Computed properties of NaLaBi2O6 (R3)

This crystal was modelled from NaScBi2O6 (R3) by replacing Sc by La.

Method
r2SCAN: meta-GGA DFT (our DFT code), gave the structure
HSE06: hybrid DFT (VASP), relaxed for itself
PBEsol: plane-wave DFT (our DFT code), relaxed for itself

Computing times, on virtual CPUs of a shared AMD EPYC server
Method | k-points | One run
r2SCAN (our DFT code) | 5×5×5 | 47 s on 1 CPU
PBEsol (our DFT code) | 5×5×5 | 29 s on 1 CPU
DD-RSH-CAM (our DFT code) | 3×3×3 | 68 s on 1 CPU
HSE06 (VASP) | 3×3×3 | not given
One run is the wall time to compute the 10-atom cell from scratch, at fixed geometry with those k-points, plus any analysis of its bands, orbitals and charges, which differs between methods. One run of DD-RSH-CAM (our DFT code) leaves out the run for its permittivity. Semilocal runs correct the energies, forces and stresses of HSE06 (VASP) for a coarse k-mesh, and a single run's time leaves them out.

Spin-orbit coupling is left out of the properties listed below, though the crystal holds Bi. The HSE06 k-mesh is coarse, which can put its gap about 0.05 eV off.

Structure
The crystal is trigonal (R3). Its primitive cell in JSON:
{"lattice_angstrom": [[-2.9742, 1.7172, -5.0308], [2.9742, 1.7172, -5.0308], [0.0, -3.4343, -5.0308]], "species": ["O", "O", "O", "O", "O", "O", "Na", "La", "Bi", "Bi"], "fractional": [[0.5727, 0.9091, 0.134], [0.9091, 0.134, 0.5727], [0.134, 0.5727, 0.9091], [0.4476, 0.0537, 0.6431], [0.0537, 0.6431, 0.4476], [0.6431, 0.4476, 0.0537], [0.0031, 0.0031, 0.0031], [0.5068, 0.5068, 0.5068], [0.7821, 0.7821, 0.7821], [0.2787, 0.2787, 0.2787]]}

Properties
Property | r2SCAN | HSE06 | PBEsol
Band gap (eV) | 0.95 | 1.64 | 0.65
Formation energy (eV/atom) | −1.841 | −1.720 | −1.749
Volume per atom (Å³) | 15.42 | 15.41 | 15.38
Mean static permittivity | 26.6 | n/a | n/a

In r2SCAN the gap is indirect; the valence edge is mainly O p and Bi s; the conduction edge is mainly O p and Bi s. BLYP in the program VASP disagrees on the volume per atom, giving 16.64 Å³.

Stability
At 0 K, r2SCAN finds no imaginary vibration at the zone centre.